Crystal record: WNiCoCu (F-43m)

This crystal was modelled from NbRhCoCu (F-43m) by replacing Nb by W, then replacing Rh by Ni.

The geometry is from PBEsol (our DFT code, 420 eV cutoff) under symmetry constraints. Single-point runs followed with the hybrid HSE06 (our DFT code) and PBEsol+SOC (VASP).

Computing times, on virtual CPUs of a shared AMD EPYC server
Method | k-points | One run
PBEsol (our DFT code) | 12×12×12 | 45 s on 1 CPU
PBEsol+SOC (VASP) | 12×12×12 | not given
MGGAC (VASP) | 12×12×12 | not given
r2SCAN (GPAW) | 12×12×12 | not given
HSE06 (our DFT code) | 10×10×10 | 47 s on 8 CPUs
RPA@PBEsol (VASP) | n/a | not given
PBEsol+DMFT (w2dynamics) | 18×18×18 | not given
One run is the wall time to compute the 4-atom cell from scratch, at fixed geometry with those k-points, plus any analysis of its bands, orbitals and charges, which differs between methods. The RPA's time for a cell covers about twenty starts of its program, on the primitive cell and several k-meshes, which count as one run. DMFT's k-points and times are for primitive cells, which can have fewer atoms, and one run covers its bands and all the iterations of its loop.

A machine-learned potential finds that this structure, once disturbed, distorts and gains at least 61 meV per atom. HSE06 tends to make a metal's bands too wide and its moments too large, so a GGA is often nearer to measurement. The density of states is a broadened average over interpolated bands, and can be 20% or more from the value at the Fermi level itself. Bulk WNiCoCu was computed with parallel spins. At its relaxed geometry under PBEsol, the lower of two antiparallel starts ends within 15 meV per magnetic atom, so the true order is left open.

data_WNiCoCu
_symmetry_space_group_name_H-M 'F-43m'
_symmetry_Int_Tables_number 216
_cell_length_a 5.74
_cell_length_b 5.74
_cell_length_c 5.74
_cell_angle_alpha 90
_cell_angle_beta 90
_cell_angle_gamma 90
loop_
_atom_site_label
_atom_site_fract_x
_atom_site_fract_y
_atom_site_fract_z
Co1 0.25 0.25 0.25
Cu1 0 0 0.5
W1 0 0 0
Ni1 0.25 0.25 0.75

At 0 K, PBEsol finds it unstable against strain. In PBEsol it is unstable against its elements. The RPA's numerical error is about 5 meV per atom in a crystal with a clear gap and 15 in one without (40 in a magnetic metal), or at times three times that, so it doesn't resolve smaller differences. Its formation energies count from magnetic elements whose own energies can be 0.1 to 0.2 eV per atom off. In RPA@PBEsol (VASP), at the PBEsol geometry and so with some strain energy, this crystal's formation energy from the elements is 0.193 eV/atom.

Property | Method and value
Formation energy (eV/atom) | PBEsol gives 0.114
Spin moment per atom (μB) | PBEsol gives 0.25, HSE06 gives 0.50, PBEsol+SOC gives 0.14
Volume per atom (Å³) | PBEsol gives 11.82
Density of states at E_F (states/eV per atom) | PBEsol gives 0.99, HSE06 gives 0.16, PBEsol+SOC gives 1.05
Highest phonon at Γ (cm⁻¹) | PBEsol gives 250

It has no band gap in PBEsol, and the states at the Fermi level are mainly Co d, W d and Ni d. It has none in HSE06 either. Dynamical mean-field theory (PBEsol+DMFT in w2dynamics; U = 7.3 eV and J = 0.88 eV on Co d; U = 8.5 eV and J = 0.93 eV on Ni d) describes the paramagnet at 600 K. Such results depend on U and J. The paramagnet is a Fermi liquid. It has a mass enhancement of 1.5 and no large unscreened d moment.